Relaxed structures: Tl2O

One point defect at a time was put into a sheet of Tl2O: O vacancy; Tl vacancy. The perfect cell has 36 atoms. Its lattice was held, and the atoms relaxed.

A sheet of Tl2O, relaxed in PBEsol:
36
Lattice="10.4191 6.0155 0 -10.4191 6.0155 0 0 0 16.0412" pbc="T T F"
Tl -3.473 2.005 6.5
Tl 0 2.005 6.5
Tl 3.473 2.005 6.5
Tl -8.683 5.013 6.5
Tl -5.21 5.013 6.5
Tl -1.737 5.013 6.5
Tl 1.737 5.013 6.5
Tl 5.21 5.013 6.5
Tl 8.683 5.013 6.5
Tl -3.473 8.021 6.5
Tl 0 8.021 6.5
Tl 3.473 8.021 6.5
O -1.737 1.003 8.022
O 1.737 1.003 8.022
O -6.946 4.01 8.022
O -3.473 4.01 8.022
O 0 4.01 8.022
O 3.473 4.01 8.022
O 6.946 4.01 8.022
O -5.21 7.018 8.022
O -1.737 7.018 8.022
O 1.737 7.018 8.022
O 5.21 7.018 8.022
O 0 10.026 8.022
Tl 0 0 9.545
Tl -5.21 3.008 9.545
Tl -1.737 3.008 9.545
Tl 1.737 3.008 9.545
Tl 5.21 3.008 9.545
Tl -6.946 6.015 9.545
Tl -3.473 6.015 9.545
Tl 0 6.015 9.545
Tl 3.473 6.015 9.545
Tl 6.946 6.015 9.545
Tl -1.737 9.023 9.545
Tl 1.737 9.023 9.545

A neutral O vacancy in a sheet of Tl2O, 36-atom cell, spin-polarized, relaxed in r2SCAN:
35
Lattice="10.5678 6.1013 0 -10.5678 6.1013 0 0 0 16.0412" pbc="T T F"
Tl -3.526 2.042 6.499
Tl -5.276 5.08 6.482
Tl -1.77 5.083 6.499
Tl 1.761 5.093 6.482
Tl 5.292 5.083 6.499
Tl 8.799 5.08 6.482
Tl -3.52 8.143 6.499
Tl 0.006 8.128 6.499
Tl 3.517 8.128 6.499
Tl -0.015 2.043 6.553
Tl 3.538 2.043 6.553
Tl 1.761 11.168 6.553
O -1.759 1.017 8.022
O -7.046 4.069 8.022
O -3.523 4.068 8.022
O 0.001 4.066 8.022
O 3.521 4.066 8.022
O 7.045 4.068 8.022
O -5.286 7.118 8.022
O -1.761 7.118 8.022
O 1.761 7.118 8.022
O 5.284 7.118 8.022
O 0.001 10.171 8.022
Tl -5.275 3.052 9.546
Tl 1.761 3.068 9.492
Tl -7.03 6.092 9.492
Tl -3.52 6.093 9.546
Tl 0.006 6.108 9.546
Tl 3.517 6.108 9.546
Tl 7.042 6.093 9.546
Tl 10.552 6.092 9.492
Tl -1.77 9.153 9.546
Tl -1.769 3.055 9.563
Tl 5.292 3.055 9.563
Tl 1.761 9.143 9.563

A neutral O vacancy in a sheet of Tl2O, 36-atom cell, spin-polarized, relaxed in PBEsol (doubtful):
35
Lattice="10.4191 6.0155 0 -10.4191 6.0155 0 0 0 16.0412" pbc="T T F"
Tl -3.479 2.013 6.496
Tl -0.042 2.029 6.52
Tl 3.515 2.029 6.52
Tl -5.199 5.007 6.457
Tl -1.746 5.014 6.496
Tl 1.737 5.025 6.457
Tl 5.219 5.014 6.496
Tl 8.672 5.007 6.457
Tl -3.467 8.028 6.496
Tl 0.004 8.012 6.496
Tl 3.469 8.012 6.496
Tl 1.737 10.98 6.52
O -1.704 1.003 8.022
O -6.962 4.038 8.022
O -3.473 4.01 8.022
O 0.016 3.982 8.022
O 3.457 3.982 8.022
O 6.946 4.01 8.022
O -5.242 7.018 8.022
O -1.737 7.018 8.022
O 1.737 7.018 8.022
O 5.21 7.018 8.022
O 0.016 10.054 8.022
Tl -5.2 3.007 9.549
Tl 1.737 3.056 9.525
Tl -6.904 5.991 9.525
Tl -3.467 6.008 9.549
Tl 0.004 6.024 9.549
Tl 3.469 6.024 9.549
Tl 6.94 6.008 9.549
Tl 10.377 5.991 9.525
Tl -1.746 9.022 9.549
Tl -1.747 3.014 9.587
Tl 5.22 3.014 9.587
Tl 1.737 9.011 9.587

A neutral Tl vacancy in a sheet of Tl2O, 36-atom cell, spin-polarized, relaxed in r2SCAN:
35
Lattice="10.5678 6.1013 0 -10.5678 6.1013 0 0 0 16.0412" pbc="T T F"
Tl -3.597 2.077 6.421
Tl 3.597 2.077 6.421
Tl 0 8.049 6.421
Tl 0 1.972 6.591
Tl -8.86 5.115 6.591
Tl -5.294 5.118 6.552
Tl -1.785 5.059 6.552
Tl 1.785 5.059 6.552
Tl 5.294 5.118 6.552
Tl 8.86 5.115 6.591
Tl -3.488 8.127 6.552
Tl 3.488 8.127 6.552
O -1.931 1.115 7.914
O 1.931 1.115 7.914
O 0 9.973 7.914
O 0 4.05 8.026
O -7.061 4.076 8.026
O 7.061 4.076 8.026
O -3.56 4.091 8.051
O 3.56 4.091 8.051
O -5.245 7.139 8.051
O -1.762 7.074 8.051
O 1.762 7.074 8.051
O 5.245 7.139 8.051
Tl -1.756 2.965 9.497
Tl 1.756 2.965 9.497
Tl -5.295 3.057 9.53
Tl 5.295 3.057 9.53
Tl -7.122 6.14 9.497
Tl 0 6.089 9.53
Tl 7.122 6.14 9.497
Tl -1.69 9.199 9.497
Tl 1.69 9.199 9.497
Tl -3.523 6.101 9.602
Tl 3.523 6.101 9.602

A neutral Tl vacancy in a sheet of Tl2O, 36-atom cell, spin-polarized, relaxed in PBEsol:
35
Lattice="10.4191 6.0155 0 -10.4191 6.0155 0 0 0 16.0412" pbc="T T F"
Tl -3.556 2.053 6.442
Tl 3.556 2.053 6.442
Tl 0 7.925 6.442
Tl -5.221 5.049 6.544
Tl -1.762 4.985 6.544
Tl 1.762 4.985 6.544
Tl 5.221 5.049 6.544
Tl -3.436 8.013 6.544
Tl 3.436 8.013 6.544
Tl 0 1.945 6.566
Tl -8.734 5.043 6.566
Tl 8.734 5.043 6.566
O -1.895 1.094 7.907
O 1.895 1.094 7.907
O 0 9.843 7.907
O -6.953 4.014 8.019
O 0 4.003 8.019
O 6.953 4.014 8.019
O -3.509 4.033 8.06
O 3.509 4.033 8.06
O -5.172 7.038 8.06
O -1.738 6.975 8.06
O 1.738 6.975 8.06
O 5.172 7.038 8.06
Tl -1.724 2.921 9.501
Tl 1.724 2.921 9.501
Tl -5.227 3.018 9.543
Tl 5.227 3.018 9.543
Tl -7.027 6.047 9.501
Tl 0 5.995 9.543
Tl 7.027 6.047 9.501
Tl -1.668 9.078 9.501
Tl 1.668 9.078 9.501
Tl -3.473 6.015 9.595
Tl 3.473 6.015 9.595
